Relaxed structures: WTiV2Si4

Biaxial strain was applied to WTiV2Si4 in the (100) plane. Positive strain is tensile. Indices refer to the conventional cell of the ordered crystal (Pmm2). The atoms and the rest of the lattice relaxed, so that the only stress is the imposed one.

WTiV2Si4 (Pmm2), -0.75% biaxial strain in the (100) plane, relaxed in PBEsol (VASP):
{"group": "Pmm2", "cell": {"a": 3.052, "b": 7.749, "c": 4.59}, "sites": [["Si", "2g", 0, 0.2601, 0.6173], ["Si", "2h", 0.5, 0.2555, 0.1199], ["Ti", "1c", 0.5, 0, 0.4843], ["V", "1b", 0, 0.5, 0.9839], ["V", "1d", 0.5, 0.5, 0.4824], ["W", "1a", 0, 0, 0.9809]]}

WTiV2Si4 (Pmm2), -1.5% biaxial strain in the (100) plane, relaxed in PBEsol (VASP):
{"group": "Pmm2", "cell": {"a": 3.081, "b": 7.691, "c": 4.556}, "sites": [["Si", "2g", 0, 0.2599, 0.6139], ["Si", "2h", 0.5, 0.2559, 0.1176], ["Ti", "1c", 0.5, 0, 0.4873], ["V", "1b", 0, 0.5, 0.9863], ["V", "1d", 0.5, 0.5, 0.4856], ["W", "1a", 0, 0, 0.9839]]}

WTiV2Si4 (Pmm2), -2.25% biaxial strain in the (100) plane, relaxed in PBEsol (VASP):
{"group": "Pmm2", "cell": {"a": 3.114, "b": 7.632, "c": 4.521}, "sites": [["Si", "2g", 0, 0.2595, 0.6097], ["Si", "2h", 0.5, 0.2565, 0.1145], ["Ti", "1c", 0.5, 0, 0.4906], ["V", "1b", 0, 0.5, 0.9898], ["V", "1d", 0.5, 0.5, 0.4897], ["W", "1a", 0, 0, 0.9875]]}

WTiV2Si4 (Pmm2), -2.25% biaxial strain in the (100) plane, other dimensions held, relaxed in PBEsol (VASP):
{"group": "Pmm2", "cell": {"a": 3.022, "b": 7.632, "c": 4.521}, "sites": [["Si", "2g", 0, 0.2597, 0.6137], ["Si", "2h", 0.5, 0.2564, 0.1184], ["Ti", "1c", 0.5, 0, 0.4867], ["V", "1b", 0, 0.5, 0.9857], ["V", "1d", 0.5, 0.5, 0.4856], ["W", "1a", 0, 0, 0.9838]]}
